BaCoC2O6 (R-3m)

BaCoC2O6 was built from BaNiC2O6 (R-3m) by replacing Ni by Co.

Method
Our DFT code relaxed the cell in r2SCAN, with our DFT code's soft PAW datasets, plane waves to 500 eV, Gaussian smearing of 0.1 eV. A copy was also relaxed with PBEsol (VASP) and the machine-learned potential MACE-MPA-0.

Computing times, on virtual CPUs of a shared AMD EPYC server
Method | k-points | One run
r2SCAN (our DFT code) | 8×8×8 | 90 s on 1 CPU
r2SCAN (VASP) | 8×8×8 | not given
PBEsol (VASP) | 8×8×8 | not given
r2SCAN-L (VASP) | 8×8×8 | not given
MACE-MPA-0 | n/a | under 1 s on 1 CPU
PBEsol+DMFT (w2dynamics) | 8×8×8 | not given
One run is the wall time to compute the 10-atom cell from scratch, at fixed geometry with those k-points, plus any analysis of its bands, orbitals and charges, which differs between methods. DMFT's k-points and times are for primitive cells, which can have fewer atoms, and one run covers its bands and all the iterations of its loop.

A machine-learned potential finds that this structure, once disturbed, distorts and gains at least 10 meV per atom. r2SCAN often misses the gap of magnetic compounds like this one. The formation energy's elemental references include diamond-cubic C. Bulk BaCoC2O6 was computed with parallel spins. At its relaxed geometry under PBEsol, one antiparallel start ends within 15 meV per magnetic atom, so the true order is left open.

Properties
Formation energy (eV/atom): r2SCAN gives −1.876, PBEsol gives −1.722
Spin moment per atom (μB): r2SCAN gives 0.30, PBEsol gives 0.30
Volume per atom (Å³): r2SCAN gives 12.17, PBEsol gives 11.91, MACE-MPA-0 gives 12.83
Bulk modulus (GPa): MACE-MPA-0 gives 70

It has no band gap in r2SCAN, and the states at the Fermi level are mainly Co d. The hybrid HISS in our DFT code has no result, as its electronic state failed the program's own checks. The hybrid HSE06 in our DFT code has no result, as its electronic state failed the program's own checks. Dynamical mean-field theory (PBEsol+DMFT in w2dynamics; U = 8.1 eV and J = 0.88 eV on Co d; a static U of 8 eV on O p) describes the paramagnet at 600 K. Such results depend on U and J, and a gap is typically 0.6 eV off. The paramagnet is an insulator, whose states are 94% Co d just below the gap and 14% just above. It has a gap of about 4.1 eV and unscreened d moments of up to 2.9 μB.

Stability
At 0 K, MACE-MPA-0 finds it unstable, with imaginary vibration at the zone centre (down to 108i cm⁻¹).

Structure
data_BaCoC2O6
_symmetry_space_group_name_H-M 'R-3m'
_symmetry_Int_Tables_number 166
_cell_length_a 5.029
_cell_length_b 5.029
_cell_length_c 16.664
_cell_angle_alpha 90
_cell_angle_beta 90
_cell_angle_gamma 120
loop_
_atom_site_label
_atom_site_fract_x
_atom_site_fract_y
_atom_site_fract_z
C1 0 0 0.2407
O1 0.5194 0.0387 0.0898
Co1 0 0 0.5
Ba1 0 0 0